Crystal record: TaMo2CN2 (P3m1)

TaMo2CN2 was built from TaNb2CN2 (P3m1; itself made from NbN by substitution) by replacing Nb by Mo.

The DFT code relaxed the cell in PBEsol, with the DFT code's soft PAW datasets, plane waves to 420 eV, Gaussian smearing of 0.1 eV. A copy was also relaxed with the machine-learned potential PET-MAD-S 1.6.

Computing times, on virtual CPUs of a shared Intel Xeon (Granite Rapids) server
Method | k-points | One run
PBEsol | 14×14×4 | 39 s on 1 CPU
r2SCAN | 14×14×4 | 48 s on 1 CPU
PET-MAD-S 1.6 | n/a | under 1 s on 1 CPU
One run is the wall time to compute the 6-atom cell from scratch, at fixed geometry with those k-points, plus any analysis of its bands, orbitals and charges, which differs between methods.

The formation energy's elemental references include diamond-cubic C. The plasma energy is the unscreened one, from the bands' slopes on the Fermi surface, which was sampled on a fine grid of its own, and not on the k-mesh. It is not the plasmon's energy, which is shifted by transitions between bands. Among metals that have been measured, Drude fits to optical data mostly come within 10% of such values for simple and noble metals. They are up to about 40% lower for transition metals and their compounds, and lower still for strongly correlated ones. The mean over directions is a root mean square. Spin-orbit coupling can matter with Ta: in tests on metals with 5d elements, it lowered the plasma energy by 5% typically and 17% at most. The resistivity is only the part that phonons cause in a perfect, ordered crystal, by the Boltzmann equation with harmonic phonons and no thermal expansion. In tests, half of 39 compounds measured 1.2 to 2 times PBEsol's, in part from their defects. A third measured more, carbides often several times as much, and a few somewhat less. Spin-orbit coupling is left out, and can matter with Ta: in tests with Ta, W, Re, Ir and Pt, leaving it out put the resistivity 4 to 36% low. The mean over directions is the inverse of the mean conductivity, and is near a polycrystal's value.

Trigonal, P3m1 (No. 156), with a = 2.897 Å, c = 8.477 Å
C 1b (1/3, 2/3, 0.992)
N 1b (1/3, 2/3, 0.341), 1b (1/3, 2/3, 0.666)
Mo 1c (2/3, 1/3, 0.503), 1c (2/3, 1/3, 0.832)
Ta 1c (2/3, 1/3, 0.167)

Property | Method and value
Formation energy (eV/atom) | PBEsol gives −0.641, PET-MAD-S 1.6 gives −0.589
Volume per atom (Å³) | PBEsol gives 10.27, PET-MAD-S 1.6 gives 10.49
Resistivity from phonons at 300 K (mean over directions), in μΩ cm | PBEsol gives 29.7
Drude plasma energy (mean over directions), in eV | PBEsol gives 4.03

It has no band gap in PBEsol, and the states at the Fermi level are mainly Mo d.

At 0 K, PBEsol finds no imaginary vibration in a supercell of 108 atoms.